Relaxed structures: ZnCd3O4

A uniaxial stress strained ZnCd3O4 along [001]. Positive strain is tensile. The atoms and the rest of the lattice relaxed, so that the only stress is the imposed one.

ZnCd3O4 (P-43m), relaxed in PW91 (ABINIT):
{"group": "P-43m", "cell": {"a": 4.99}, "sites": [["Cd", "3c", 0, 0.5, 0.5], ["O", "4e", 0.2324, 0.2324, 0.2324], ["Zn", "1a", 0, 0, 0]]}

ZnCd3O4 (P-43m), relaxed in PBEsol+D3 (SIESTA):
{"group": "P-43m", "cell": {"a": 4.933}, "sites": [["Cd", "3c", 0, 0.5, 0.5], ["O", "4e", 0.2323, 0.2323, 0.2323], ["Zn", "1a", 0, 0, 0]]}

ZnCd3O4 (P-43m), +0.75% uniaxial strain along [001], relaxed in r2SCAN (VASP):
{"group": "P-42m", "cell": {"a": 4.937, "c": 4.992}, "sites": [["Cd", "1d", 0.5, 0.5, 0], ["Cd", "2f", 0, 0.5, 0.5], ["O", "4n", 0.2312, 0.2312, 0.2315], ["Zn", "1a", 0, 0, 0]]}

ZnCd3O4 (P-43m), +0.75% uniaxial strain along [001], relaxed in PBE (VASP):
{"group": "P-42m", "cell": {"a": 4.999, "c": 5.054}, "sites": [["Cd", "1d", 0.5, 0.5, 0], ["Cd", "2f", 0, 0.5, 0.5], ["O", "4n", 0.2319, 0.2319, 0.2322], ["Zn", "1a", 0, 0, 0]]}

ZnCd3O4 (P-43m), +0.75% uniaxial strain along [001], relaxed in PBEsol+D3 (SIESTA):
{"group": "P-42m", "cell": {"a": 4.914, "c": 4.971}, "sites": [["Cd", "1d", 0.5, 0.5, 0], ["Cd", "2f", 0, 0.5, 0.5], ["O", "4n", 0.2322, 0.2322, 0.2325], ["Zn", "1a", 0, 0, 0]]}

ZnCd3O4 (P-43m), +1.5% uniaxial strain along [001], relaxed in r2SCAN (VASP):
{"group": "P-42m", "cell": {"a": 4.919, "c": 5.029}, "sites": [["Cd", "1d", 0.5, 0.5, 0], ["Cd", "2f", 0, 0.5, 0.5], ["O", "4n", 0.2311, 0.2311, 0.2317], ["Zn", "1a", 0, 0, 0]]}

ZnCd3O4 (P-43m), +1.5% uniaxial strain along [001], relaxed in PBE (VASP):
{"group": "P-42m", "cell": {"a": 4.982, "c": 5.092}, "sites": [["Cd", "1d", 0.5, 0.5, 0], ["Cd", "2f", 0, 0.5, 0.5], ["O", "4n", 0.2318, 0.2318, 0.2323], ["Zn", "1a", 0, 0, 0]]}

ZnCd3O4 (P-43m), +1.5% uniaxial strain along [001], relaxed in PBEsol+D3 (SIESTA):
{"group": "P-42m", "cell": {"a": 4.896, "c": 5.008}, "sites": [["Cd", "1d", 0.5, 0.5, 0], ["Cd", "2f", 0, 0.5, 0.5], ["O", "4n", 0.232, 0.232, 0.2326], ["Zn", "1a", 0, 0, 0]]}

ZnCd3O4 (P-43m), +2.25% uniaxial strain along [001], relaxed in r2SCAN (VASP):
{"group": "P-42m", "cell": {"a": 4.902, "c": 5.066}, "sites": [["Cd", "1d", 0.5, 0.5, 0], ["Cd", "2f", 0, 0.5, 0.5], ["O", "4n", 0.231, 0.231, 0.2319], ["Zn", "1a", 0, 0, 0]]}

ZnCd3O4 (P-43m), +2.25% uniaxial strain along [001], relaxed in PBE (VASP):
{"group": "P-42m", "cell": {"a": 4.966, "c": 5.129}, "sites": [["Cd", "1d", 0.5, 0.5, 0], ["Cd", "2f", 0, 0.5, 0.5], ["O", "4n", 0.2317, 0.2317, 0.2325], ["Zn", "1a", 0, 0, 0]]}

ZnCd3O4 (P-43m), +2.25% uniaxial strain along [001], relaxed in PW91 (ABINIT):
{"group": "P-42m", "cell": {"a": 4.94, "c": 5.103}, "sites": [["Cd", "1d", 0.5, 0.5, 0], ["Cd", "2f", 0, 0.5, 0.5], ["O", "4n", 0.2322, 0.2322, 0.2328], ["Zn", "1a", 0, 0, 0]]}

ZnCd3O4 (P-43m), +2.25% uniaxial strain along [001], relaxed in PBEsol+D3 (SIESTA):
{"group": "P-42m", "cell": {"a": 4.878, "c": 5.045}, "sites": [["Cd", "1d", 0.5, 0.5, 0], ["Cd", "2f", 0, 0.5, 0.5], ["O", "4n", 0.2319, 0.2319, 0.2328], ["Zn", "1a", 0, 0, 0]]}

ZnCd3O4 (P-43m), +2.25% uniaxial strain along [001], other dimensions held, relaxed in r2SCAN (VASP):
{"group": "P-42m", "cell": {"a": 4.955, "c": 5.066}, "sites": [["Cd", "1d", 0.5, 0.5, 0], ["Cd", "2f", 0, 0.5, 0.5], ["O", "4n", 0.2313, 0.2313, 0.2319], ["Zn", "1a", 0, 0, 0]]}

ZnCd3O4 (P-43m), +2.25% uniaxial strain along [001], other dimensions held, relaxed in PBE (VASP):
{"group": "P-42m", "cell": {"a": 5.017, "c": 5.129}, "sites": [["Cd", "1d", 0.5, 0.5, 0], ["Cd", "2f", 0, 0.5, 0.5], ["O", "4n", 0.232, 0.232, 0.2325], ["Zn", "1a", 0, 0, 0]]}

ZnCd3O4 (P-43m), +2.25% uniaxial strain along [001], other dimensions held, relaxed in PBEsol+D3 (SIESTA):
{"group": "P-42m", "cell": {"a": 4.934, "c": 5.045}, "sites": [["Cd", "1d", 0.5, 0.5, 0], ["Cd", "2f", 0, 0.5, 0.5], ["O", "4n", 0.2322, 0.2322, 0.2327], ["Zn", "1a", 0, 0, 0]]}
